Relaxed structures: Ba3CaRu2O9

One point defect at a time was put into Ba3CaRu2O9: Ru vacancy; Ba vacancy (site 1 of 2). The perfect cell has 30 atoms. Its lattice was held, and the atoms relaxed.

A neutral Ba vacancy (site 1 of 2) in Ba3CaRu2O9 (P63/mmc), 30-atom cell, spin-polarized, relaxed in r2SCAN (VASP):
{"group": "P-6m2", "cell": {"a": 5.917, "c": 14.338}, "sites": [["Ba", "1b", 0, 0, 0.5], ["Ba", "2h", "1/3", "2/3", 0.1425], ["Ba", "2i", "2/3", "1/3", 0.3423], ["Ca", "2g", 0, 0, 0.2439], ["O", "3j", 0.5151, 0.0302, 0], ["O", "3k", 0.0183, 0.5092, 0.5], ["O", "6n", 0.179, 0.358, 0.3412], ["O", "6n", 0.3709, 0.1854, 0.1614], ["Ru", "2h", "1/3", "2/3", 0.4134], ["Ru", "2i", "2/3", "1/3", 0.087]]}
